Relaxed structures: Al3InN4

One point defect at a time was put into Al3InN4: N vacancy; Al-on-In antisite; N interstitial. The perfect cell has 32 atoms. Its lattice was held, and the atoms relaxed.

A neutral N vacancy in Al3InN4 (P-43m), 32-atom cell, spin-polarized, relaxed in PBE (VASP):
{"group": "R3m", "cell": {"a": 12.892, "c": 7.894}, "sites": [["Al", "9b", 0.0909, 0.1817, 0.4192], ["Al", "9b", 0.1644, 0.0822, 0.0824], ["Al", "18c", 0.0021, 0.2482, 0.7523], ["In", "3a", 0, 0, 0.6971], ["In", "9b", 0.1671, 0.3341, 0.0838], ["N", "9b", 0.0763, 0.1527, 0.1808], ["N", "9b", 0.1676, 0.3352, 0.8142], ["N", "9b", 0.1737, 0.0869, 0.8371], ["N", "18c", 0.0133, 0.2608, 0.5093]]}

A neutral Al-on-In antisite in Al3InN4 (P-43m), 32-atom cell, relaxed in PBE (VASP):
{"group": "I-43m", "cell": {"a": 9.116}, "sites": [["Al", "2a", 0, 0, 0], ["Al", "24g", 0.0013, 0.2472, 0.2472], ["In", "6b", 0, 0, 0.5], ["N", "8c", 0.1223, 0.1223, 0.8777], ["N", "24g", 0.1339, 0.3633, 0.6367]]}

A neutral N interstitial in Al3InN4 (P-43m), 32-atom cell, spin-polarized, relaxed in PBE (VASP):
33
Lattice="-4.5578 -4.5578 -4.5579 -4.5578 4.5578 4.5579 4.5578 4.5578 -4.5579" pbc="T T T"
In -1.139 1.237 -5.701
N -0.366 3.941 -4.689
N -2.39 -2.168 -4.503
N -4.508 -0.049 -4.512
N -2.516 2.327 -4.498
N 2.158 2.399 -4.495
N -4.523 4.504 -4.496
Al -3.459 -3.4 -3.477
Al -1.158 -1.099 -3.477
Al -3.489 1.131 -3.448
Al 1.086 1.191 -3.447
Al 3.366 3.472 -3.447
Al -1.388 3.291 -3.327
N -4.483 -2.185 -2.474
N -2.373 -0.075 -2.475
N -4.503 2.413 -2.398
N 0.022 2.393 -2.364
N -2.45 4.512 -2.37
N 2.166 4.536 -2.364
Al -3.413 -1.144 -1.245
In -5.773 1.214 -1.213
Al 1.092 3.466 -1.168
In -1.173 5.73 -1.177
In -1.237 1.14 -1.143
Al -3.471 3.468 -1.138
N -3.938 0.365 -0.129
N -2.327 2.516 0.06
N -4.504 4.522 0.061
Al -1.131 3.49 1.11
Al -3.291 1.389 1.231
N -4.513 2.45 2.188
N -2.414 4.502 2.159
Al -3.469 3.471 3.419
